Monoclinic MgHgZn2Se3S from first principles

This crystal was derived from MgHgZn2Se4 (Cm; itself made from ZnSe by substitution) by replacing 25% of the Se by S in an ordered pattern.

Our DFT code relaxed the cell in HSE06, with our DFT code's soft PAW datasets, plane waves to 420 eV, Gaussian smearing of 0.02 eV, and energies, forces and stresses corrected to twice the k-points along each axis by r2SCAN's change. A copy was also relaxed with r2SCAN (our DFT code).

Computing times, on virtual CPUs of a shared AMD EPYC server
Method | k-points | One run
HSE06 (our DFT code) | 4×3×4 | 60 s on 2 CPUs
r2SCAN (our DFT code) | 7×5×7 | 2.4 min on 1 CPU
OFR2 (VASP) | 7×5×7 | not given
r2SCANh+SOC (our DFT code) | 4×3×4 | 3 min on 12 CPUs
One run is the wall time to compute the 8-atom cell from scratch, at fixed geometry with those k-points, plus any analysis of its bands, orbitals and charges, which differs between methods. Semilocal runs correct the energies, forces and stresses of HSE06 (our DFT code) and r2SCANh+SOC (our DFT code) for a coarse k-mesh, and a single run's time leaves them out.

Spin-orbit coupling is left out of the properties listed below, though the crystal holds Hg. The formation energy's elemental references include the S8 molecule. The HSE06 k-mesh is coarse, which can put its gap about 0.05 eV off.

data_MgHgZn2Se3S
_symmetry_space_group_name_H-M 'Cm'
_symmetry_Int_Tables_number 8
_cell_length_a 15.244
_cell_length_b 4.106
_cell_length_c 7.091
_cell_angle_alpha 90
_cell_angle_beta 117.64
_cell_angle_gamma 90
loop_
_atom_site_label
_atom_site_fract_x
_atom_site_fract_y
_atom_site_fract_z
Mg1 0.7433 0 0.0644
Zn1 0.0072 0 0.6715
Zn2 0.4973 0 0.1717
S1 0.1823 0 0.8548
Se1 0.9368 0 0.2742
Se2 0.6784 0 0.3374
Se3 0.4496 0 0.7837
Hg1 0.2551 0 0.5923

Property | Method and value
Band gap (eV) | HSE06 gives 1.85, r2SCAN gives 1.34
Formation energy (eV/atom) | HSE06 gives −0.873, r2SCAN gives −0.864
Volume per atom (Å³) | HSE06 gives 24.58, r2SCAN gives 24.34
Bulk modulus (GPa) | HSE06 gives 57, r2SCAN gives 58

In HSE06 the gap is direct. PBEsol+D3(BJ) in the program VASP disagrees on the band gap, giving 0.79 eV. PBEsol in our DFT code disagrees on the band gap, giving 0.84 eV.

At 0 K, PBEsol in our DFT code finds no imaginary vibration at the zone centre. Its HSE06 energy of mixing from MgHgZn2Se4 and MgHgZn2S4 in the Cm structure is −8 meV/atom.